Relaxed structures: Y6As2PTe3

One point defect at a time was put into Y6As2PTe3: P-on-As antisite; Y vacancy (next to 2 As, 1 P and 3 Te); P interstitial. The perfect cell has 36 atoms. Its lattice was held, and the atoms relaxed.

Y6As2PTe3 (P-1), relaxed in r2SCAN:
{"group": "P-1", "cell": {"a": 4.175, "b": 8.547, "c": 9.514, "alpha": 104.74, "beta": 102.68, "gamma": 90.0}, "sites": [["As", "2i", 0.3336, 0.6675, 0.667], ["P", "1a", 0, 0, 0], ["Te", "1c", 0, 0.5, 0], ["Te", "2i", 0.332, 0.1666, 0.6637], ["Y", "2i", 0.1551, 0.0964, 0.3103], ["Y", "2i", 0.1728, 0.5648, 0.346], ["Y", "2i", 0.4945, 0.7764, 0.9885]]}

Y6As2PTe3 (P-1), relaxed in PBEsol:
{"group": "P-1", "cell": {"a": 4.118, "b": 8.436, "c": 9.387, "alpha": 75.2, "beta": 77.33, "gamma": 90.0}, "sites": [["As", "2i", 0.3338, 0.6676, 0.3327], ["P", "1a", 0, 0, 0], ["Te", "1c", 0, 0.5, 0], ["Te", "2i", 0.3318, 0.1663, 0.3367], ["Y", "2i", 0.1555, 0.096, 0.6889], ["Y", "2i", 0.1727, 0.5656, 0.6542], ["Y", "2i", 0.4949, 0.7756, 0.0107]]}

Y6As2PTe3 (P-1), relaxed in r2SCAN+D3(BJ):
{"group": "P-1", "cell": {"a": 4.152, "b": 8.498, "c": 9.46, "alpha": 104.73, "beta": 102.68, "gamma": 90.0}, "sites": [["As", "2i", 0.3336, 0.6675, 0.667], ["P", "1a", 0, 0, 0], ["Te", "1c", 0, 0.5, 0], ["Te", "2i", 0.3319, 0.1665, 0.6636], ["Y", "2i", 0.1553, 0.0963, 0.3107], ["Y", "2i", 0.1728, 0.5651, 0.3459], ["Y", "2i", 0.4947, 0.776, 0.9888]]}

A neutral P-on-As antisite in Y6As2PTe3 (P-1), 36-atom cell, relaxed in r2SCAN:
36
Lattice="-2.2422 4.1753 8.2478 -7.0402 2.0877 -8.2628 -9.2824 -6.263 -0.015" pbc="T T T"
Te -10.535 0 -6.893
As -13.977 -2.091 -5.528
Y -11.227 -2.136 -4.644
Te -8.14 2.09 -4.131
Y -14.37 -0.006 -3.61
Y -5.033 2.087 -3.57
P -11.625 -4.174 -2.761
As -11.627 -0.003 -2.764
Y -8.939 -4.174 -1.887
Y -8.892 -0.007 -1.87
Y -8.893 4.184 -1.867
Te -15.074 -2.087 -1.396
Te -5.792 0.001 -1.378
Y -11.947 -2.138 -0.854
Y -2.669 0.05 -0.83
Y -11.959 2.088 -0.818
P -9.282 -2.09 -0.02
P -0.002 0.001 -0.003
P -9.285 2.088 -0.017
Y -6.614 -2.095 0.784
Y -15.898 0.002 0.773
Y -6.614 2.092 0.79
Te -12.775 -0.013 1.339
Te -3.499 2.102 1.386
Y -9.684 -4.178 1.822
Y -9.681 -0.008 1.825
Y -9.683 4.183 1.83
As -6.935 -0.001 2.734
As -6.938 4.179 2.736
Y -13.472 -2.038 3.612
Y -4.177 0 3.586
Te -10.399 -2.089 4.105
Te -10.399 2.086 4.101
Y -7.331 2.093 4.656
As -4.589 2.092 5.503
Te -8.049 -0.002 6.856

A neutral P-on-As antisite in Y6As2PTe3 (P-1), 36-atom cell, relaxed in PBEsol:
36
Lattice="-2.2172 4.1181 8.1397 -6.941 2.059 -8.1489 -9.1581 -6.1771 -0.0092" pbc="T T T"
Te -10.394 -0.001 -6.797
As -13.788 -2.063 -5.447
Y -11.069 -2.108 -4.585
Te -8.025 2.061 -4.07
Y -14.179 -0.006 -3.548
Y -4.966 2.058 -3.512
P -11.464 -4.117 -2.715
As -11.466 -0.005 -2.721
Y -8.809 -4.117 -1.864
Y -8.763 -0.006 -1.845
Y -8.764 4.125 -1.842
Te -14.869 -2.058 -1.367
Te -5.711 0.001 -1.354
Y -11.796 -2.107 -0.832
Y -2.642 0.049 -0.811
Y -11.807 2.059 -0.797
P -9.162 -6.175 -0.014
P -9.159 -2.063 -0.015
P -9.162 2.059 -0.012
Y -6.519 -2.067 0.774
Y -15.68 0.002 0.768
Y -6.519 2.064 0.779
Te -12.609 -0.015 1.325
Te -3.456 2.077 1.37
Y -9.562 -4.121 1.812
Y -9.561 -0.008 1.813
Y -9.563 4.126 1.818
As -6.845 -0.001 2.701
As -6.848 4.122 2.703
Y -4.118 0.001 3.536
Y -13.29 -2.009 3.567
Te -10.262 -2.061 4.057
Te -10.262 2.058 4.053
Y -7.24 2.064 4.604
As -4.529 2.065 5.435
Te -7.944 -0.003 6.77

A neutral P-on-As antisite in Y6As2PTe3 (P-1), 36-atom cell, relaxed in r2SCAN+D3(BJ):
36
Lattice="-2.2284 4.1522 8.201 -7.0005 2.0761 -8.2168 -9.229 -6.2283 -0.0159" pbc="T T T"
Te -10.476 0 -6.856
As -13.897 -2.079 -5.499
Y -11.16 -2.123 -4.623
Te -8.093 2.078 -4.109
Y -14.29 -0.006 -3.588
Y -5.007 2.076 -3.548
As -11.56 -0.004 -2.75
P -11.558 -4.151 -2.747
Y -8.884 -4.151 -1.881
Y -8.838 -0.007 -1.864
Y -8.839 4.161 -1.86
Te -14.987 -2.076 -1.389
Te -5.758 0.001 -1.37
Y -11.883 -2.125 -0.848
Y -2.658 0.049 -0.823
Y -11.894 2.076 -0.813
P -9.229 -2.079 -0.021
P -0.002 0.001 -0.003
P -9.231 2.076 -0.018
Y -6.572 -2.083 0.777
Y -15.803 0.002 0.765
Y -6.572 2.081 0.783
Te -12.703 -0.013 1.33
Te -3.48 2.091 1.378
Y -9.631 -4.155 1.815
Y -9.629 -0.008 1.817
Y -9.63 4.16 1.823
As -6.895 -0.001 2.718
As -6.898 4.155 2.72
Y -13.392 -2.027 3.587
Y -4.15 0.001 3.563
Te -10.339 -2.077 4.081
Te -10.338 2.074 4.077
Y -7.291 2.082 4.632
As -4.562 2.081 5.472
Te -8.002 -0.002 6.817

A neutral Y vacancy (next to 2 As, 1 P and 3 Te) in Y6As2PTe3 (P-1), 36-atom cell, relaxed in r2SCAN:
35
Lattice="-2.2422 4.1753 8.2478 -7.0402 2.0877 -8.2628 -9.2824 -6.263 -0.015" pbc="T T T"
Te -10.505 0.008 -6.892
As -13.974 -2.055 -5.514
Y -11.25 -2.092 -4.729
Te -8.174 -2.08 -4.149
Te -8.163 2.094 -4.144
Y -14.395 0.004 -3.552
Y -5.098 2.123 -3.624
As -11.616 -4.168 -2.774
As -11.612 -0.004 -2.775
Y -8.853 -4.2 -1.878
Y -8.875 -0.002 -1.866
Y -8.848 4.204 -1.864
Te -15.063 -2.083 -1.38
Te -5.81 0.016 -1.377
Y -11.983 -2.062 -0.818
Y -2.733 0.003 -0.83
Y -11.982 2.061 -0.802
P -9.27 -2.103 -0.021
P -0.081 0.001 -0.037
P -9.27 2.105 -0.017
Y -6.578 -2.111 0.795
Y -6.58 2.121 0.816
Te -12.772 -0.004 1.336
Te -3.466 2.084 1.375
Y -9.619 -4.205 1.825
Y -9.699 -0.003 1.831
Y -9.624 4.211 1.841
As -6.943 -0.004 2.736
As -6.947 4.146 2.773
Y -13.506 -2.077 3.525
Y -4.194 -0.008 3.576
Te -10.416 -2.101 4.088
Y -7.364 2.047 4.702
As -4.573 2.083 5.499
Te -8.033 -0.039 6.908

A neutral Y vacancy (next to 2 As, 1 P and 3 Te) in Y6As2PTe3 (P-1), 36-atom cell, relaxed in PBEsol:
35
Lattice="-2.2172 4.1181 8.1397 -6.941 2.059 -8.1489 -9.1581 -6.1771 -0.0092" pbc="T T T"
Te -10.363 0.009 -6.796
As -13.775 -2.056 -5.461
Y -11.086 -2.063 -4.661
Te -8.06 -2.05 -4.09
Te -8.053 2.067 -4.082
Y -5.033 2.1 -3.552
Y -14.203 -0.007 -3.508
As -11.456 -4.11 -2.726
As -11.455 -0.005 -2.731
Y -8.725 -4.138 -1.855
Y -8.748 -0.001 -1.843
Y -8.723 4.14 -1.84
Te -5.723 0.02 -1.354
Te -14.863 -2.027 -1.327
Y -11.826 -2.038 -0.795
Y -2.685 0.004 -0.806
Y -11.828 2.036 -0.781
P -9.147 -2.07 -0.016
P -0.047 0.001 -0.029
P -9.148 2.072 -0.01
Y -6.484 -2.079 0.778
Y -6.488 2.089 0.807
Te -12.639 -0.005 1.315
Te -3.423 2.055 1.36
Y -9.503 -4.143 1.811
Y -9.588 -0.004 1.818
Y -9.51 4.152 1.829
As -6.86 -0.005 2.702
As -6.851 4.114 2.725
Y -13.317 -2.049 3.489
Y -4.139 -0.007 3.524
Te -10.279 -2.075 4.038
Y -7.272 2.022 4.649
As -4.515 2.055 5.43
Te -7.928 -0.062 6.833

A neutral Y vacancy (next to 2 As, 1 P and 3 Te) in Y6As2PTe3 (P-1), 36-atom cell, relaxed in r2SCAN+D3(BJ):
35
Lattice="-2.2284 4.1522 8.201 -7.0005 2.0761 -8.2168 -9.229 -6.2283 -0.0159" pbc="T T T"
Te -10.445 0.009 -6.855
As -13.891 -2.055 -5.494
Y -11.182 -2.082 -4.706
Te -8.127 -2.068 -4.127
Te -8.117 2.083 -4.12
Y -5.071 2.113 -3.597
Y -14.314 0 -3.537
As -11.548 -4.144 -2.758
As -11.545 -0.005 -2.762
Y -8.797 -4.176 -1.872
Y -8.821 -0.001 -1.86
Y -8.794 4.179 -1.857
Te -14.979 -2.059 -1.362
Te -5.774 0.017 -1.369
Y -11.917 -2.051 -0.813
Y -2.714 0.003 -0.821
Y -11.917 2.05 -0.798
P -9.218 -2.09 -0.022
P -0.067 0.001 -0.034
P -9.218 2.092 -0.017
Y -6.537 -2.099 0.787
Y -6.539 2.11 0.81
Te -12.717 -0.004 1.323
Te -3.446 2.072 1.367
Y -9.566 -4.182 1.816
Y -9.651 -0.003 1.822
Y -9.572 4.189 1.833
As -6.906 -0.004 2.719
As -6.905 4.132 2.752
Y -13.424 -2.065 3.502
Y -4.169 -0.007 3.552
Te -10.356 -2.09 4.062
Y -7.323 2.036 4.678
As -4.546 2.072 5.467
Te -7.988 -0.049 6.876

A neutral P interstitial in Y6As2PTe3 (P-1), 36-atom cell, relaxed in r2SCAN:
{"group": "P-1", "cell": {"a": 9.512, "b": 11.054, "c": 11.198, "alpha": 64.96, "beta": 87.06, "gamma": 65.48}, "sites": [["As", "2i", 0.1121, 0.5537, 0.1122], ["As", "2i", 0.2264, 0.1099, 0.2228], ["As", "2i", 0.4434, 0.2224, 0.444], ["P", "2i", 0.0893, 0.0333, 0.9606], ["P", "2i", 0.3424, 0.6606, 0.339], ["Te", "1g", 0, 0.5, 0.5], ["Te", "2i", 0.11, 0.0531, 0.6081], ["Te", "2i", 0.2174, 0.6184, 0.7258], ["Te", "2i", 0.315, 0.1747, 0.8244], ["Te", "2i", 0.4467, 0.7191, 0.9427], ["Y", "2i", 0.0428, 0.7255, 0.2627], ["Y", "2i", 0.08, 0.826, 0.8865], ["Y", "2i", 0.1313, 0.302, 0.3506], ["Y", "2i", 0.2071, 0.3629, 0.9832], ["Y", "2i", 0.2468, 0.8517, 0.459], ["Y", "2i", 0.3549, 0.4207, 0.5686], ["Y", "2i", 0.3555, 0.8915, 0.1208], ["Y", "2i", 0.4279, 0.4759, 0.2125], ["Y", "2i", 0.4593, 0.9729, 0.6797]]}

A neutral P interstitial in Y6As2PTe3 (P-1), 36-atom cell, relaxed in PBEsol:
{"group": "P-1", "cell": {"a": 9.388, "b": 10.901, "c": 11.047, "alpha": 64.98, "beta": 87.12, "gamma": 65.48}, "sites": [["As", "2i", 0.1117, 0.5542, 0.1124], ["As", "2i", 0.2272, 0.1096, 0.2225], ["As", "2i", 0.4425, 0.2234, 0.4442], ["P", "2i", 0.0926, 0.0317, 0.9621], ["P", "2i", 0.3451, 0.6594, 0.3402], ["Te", "1g", 0, 0.5, 0.5], ["Te", "2i", 0.1095, 0.0523, 0.6087], ["Te", "2i", 0.2173, 0.6196, 0.7262], ["Te", "2i", 0.3101, 0.1741, 0.8241], ["Te", "2i", 0.4453, 0.7196, 0.942], ["Y", "2i", 0.0449, 0.7268, 0.2626], ["Y", "2i", 0.0797, 0.8258, 0.886], ["Y", "2i", 0.13, 0.3021, 0.3511], ["Y", "2i", 0.2083, 0.3628, 0.9827], ["Y", "2i", 0.2466, 0.852, 0.4591], ["Y", "2i", 0.3518, 0.4216, 0.5695], ["Y", "2i", 0.3607, 0.8896, 0.1217], ["Y", "2i", 0.4282, 0.4764, 0.2116], ["Y", "2i", 0.4585, 0.9725, 0.6798]]}

A neutral P interstitial in Y6As2PTe3 (P-1), 36-atom cell, relaxed in r2SCAN+D3(BJ):
{"group": "P-1", "cell": {"a": 9.458, "b": 10.992, "c": 11.134, "alpha": 64.96, "beta": 87.05, "gamma": 65.47}, "sites": [["As", "2i", 0.1121, 0.5538, 0.1122], ["As", "2i", 0.2265, 0.1099, 0.2228], ["As", "2i", 0.4432, 0.2226, 0.4441], ["P", "2i", 0.0899, 0.0329, 0.961], ["P", "2i", 0.343, 0.6604, 0.3391], ["Te", "1g", 0, 0.5, 0.5], ["Te", "2i", 0.1098, 0.0529, 0.6082], ["Te", "2i", 0.2172, 0.6187, 0.726], ["Te", "2i", 0.3139, 0.1746, 0.8244], ["Te", "2i", 0.4464, 0.7192, 0.9426], ["Y", "2i", 0.0432, 0.7258, 0.2627], ["Y", "2i", 0.0803, 0.8257, 0.8861], ["Y", "2i", 0.1309, 0.3021, 0.3508], ["Y", "2i", 0.2073, 0.3628, 0.9831], ["Y", "2i", 0.2465, 0.8519, 0.4591], ["Y", "2i", 0.3539, 0.421, 0.5689], ["Y", "2i", 0.3567, 0.8914, 0.1207], ["Y", "2i", 0.4281, 0.476, 0.2122], ["Y", "2i", 0.4589, 0.9728, 0.6799]]}
